Relaxed structures: Na6CdCl8

One point defect at a time was put into Na6CdCl8: Na vacancy; Cd-on-Na antisite; Na interstitial. The perfect cell has 30 atoms. Its lattice was held, and the atoms relaxed.

A neutral Na vacancy in Na6CdCl8 (Fm-3m), 30-atom cell, spin-polarized, relaxed in PBE (VASP):
{"group": "C2/m", "cell": {"a": 11.373, "b": 11.373, "c": 11.373, "beta": 90.0}, "sites": [["Cd", "4i", 0.2473, 0.5, 0.7521], ["Cl", "4g", 0, 0.2408, 0], ["Cl", "4h", 0, 0.249, 0.5], ["Cl", "4i", 0.0181, 0.5, 0.7422], ["Cl", "4i", 0.0187, 0, 0.2525], ["Cl", "4i", 0.246, 0, 0.0181], ["Cl", "4i", 0.2491, 0, 0.4842], ["Cl", "8j", 0.2492, 0.264, 0.7488], ["Na", "2a", 0, 0, 0], ["Na", "2c", 0, 0, 0.5], ["Na", "2d", 0, 0.5, 0.5], ["Na", "4e", 0.25, 0.25, 0], ["Na", "4f", 0.25, 0.25, 0.5], ["Na", "8j", 0.0017, 0.2548, 0.2451]]}

A neutral Cd-on-Na antisite in Na6CdCl8 (Fm-3m), 30-atom cell, spin-polarized, relaxed in PBE (VASP):
{"group": "C2/m", "cell": {"a": 11.373, "b": 11.373, "c": 11.373, "beta": 90.0}, "sites": [["Cd", "2b", 0, 0.5, 0], ["Cd", "4i", 0.2463, 0, 0.2534], ["Cl", "4g", 0, 0.2417, 0], ["Cl", "4h", 0, 0.2497, 0.5], ["Cl", "4i", 0.012, 0, 0.2526], ["Cl", "4i", 0.0179, 0.5, 0.7415], ["Cl", "4i", 0.2425, 0, 0.0175], ["Cl", "4i", 0.2485, 0, 0.4877], ["Cl", "8j", 0.2487, 0.2352, 0.25], ["Na", "2a", 0, 0, 0], ["Na", "2c", 0, 0, 0.5], ["Na", "2d", 0, 0.5, 0.5], ["Na", "4e", 0.25, 0.25, 0], ["Na", "4f", 0.25, 0.25, 0.5], ["Na", "8j", 0.0017, 0.2492, 0.7487]]}

A neutral Na interstitial in Na6CdCl8 (Fm-3m), 30-atom cell, spin-polarized, relaxed in PBE (VASP):
{"group": "P4/mmm", "cell": {"a": 8.042, "c": 11.373}, "sites": [["Cd", "1a", 0, 0, 0], ["Cd", "1d", 0.5, 0.5, 0.5], ["Cl", "2g", 0, 0, 0.2421], ["Cl", "2h", 0.5, 0.5, 0.2437], ["Cl", "4i", 0, 0.5, 0.2496], ["Cl", "4j", 0.2321, 0.2321, 0], ["Cl", "4k", 0.2408, 0.2408, 0.5], ["Na", "1b", 0, 0, 0.5], ["Na", "2e", 0, 0.5, 0.5], ["Na", "2f", 0, 0.5, 0], ["Na", "8r", 0.2553, 0.2553, 0.2481]]}
